Relaxed structures: Cs4KCuO2Te

In Cs4KCuO2Te, a fraction x of the Te atoms was replaced by S. Every composition used one cell of 18 atoms with 2 of these sites, and the atoms and the lattice relaxed.

Cs4KCuO2Te (P4/mmm), relaxed in HSE06 (VASP):
{"group": "P4/mmm", "cell": {"a": 6.047, "c": 8.977}, "sites": [["Cs", "4i", 0, 0.5, 0.2693], ["Cu", "1b", 0, 0, 0.5], ["K", "1a", 0, 0, 0], ["O", "2g", 0, 0, 0.2986], ["Te", "1c", 0.5, 0.5, 0]]}

Cs4KCuO2Te (P4/mmm), relaxed in GAM (VASP):
{"group": "P4/mmm", "cell": {"a": 6.218, "c": 9.12}, "sites": [["Cs", "4i", 0, 0.5, 0.2689], ["Cu", "1b", 0, 0, 0.5], ["K", "1a", 0, 0, 0], ["O", "2g", 0, 0, 0.2966], ["Te", "1c", 0.5, 0.5, 0]]}

Cs8K2Cu2O4TeS (I4/mmm), relaxed in PBEsol (VASP):
{"group": "I4/mmm", "cell": {"a": 8.339, "c": 17.447}, "sites": [["Cs", "16m", 0.2387, 0.2387, 0.1304], ["Cu", "4d", 0, 0.5, 0.25], ["K", "4c", 0, 0.5, 0], ["O", "8g", 0, 0.5, 0.1473], ["S", "2a", 0, 0, 0], ["Te", "2b", 0, 0, 0.5]]}

Cs8K2Cu2O4TeS (I4/mmm), relaxed in r2SCAN (VASP):
{"group": "I4/mmm", "cell": {"a": 8.461, "c": 17.586}, "sites": [["Cs", "16m", 0.2385, 0.2385, 0.131], ["Cu", "4d", 0, 0.5, 0.25], ["K", "4c", 0, 0.5, 0], ["O", "8g", 0, 0.5, 0.1478], ["S", "2a", 0, 0, 0], ["Te", "2b", 0, 0, 0.5]]}

Cs8K2Cu2O4TeS (I4/mmm), relaxed in GAM (VASP):
{"group": "I4/mmm", "cell": {"a": 8.691, "c": 17.959}, "sites": [["Cs", "16m", 0.2391, 0.2391, 0.1297], ["Cu", "4d", 0, 0.5, 0.25], ["K", "4c", 0, 0.5, 0], ["O", "8g", 0, 0.5, 0.1469], ["S", "2a", 0, 0, 0], ["Te", "2b", 0, 0, 0.5]]}

Cs4KCuO2S (P4/mmm), relaxed in HSE06 (VASP):
{"group": "P4/mmm", "cell": {"a": 5.905, "c": 8.775}, "sites": [["Cs", "4i", 0, 0.5, 0.2509], ["Cu", "1b", 0, 0, 0.5], ["K", "1a", 0, 0, 0], ["O", "2g", 0, 0, 0.2946], ["S", "1c", 0.5, 0.5, 0]]}

Cs4KCuO2S (P4/mmm), relaxed in GAM (VASP):
{"group": "P4/mmm", "cell": {"a": 6.059, "c": 8.894}, "sites": [["Cs", "4i", 0, 0.5, 0.25], ["Cu", "1b", 0, 0, 0.5], ["K", "1a", 0, 0, 0], ["O", "2g", 0, 0, 0.2921], ["S", "1c", 0.5, 0.5, 0]]}
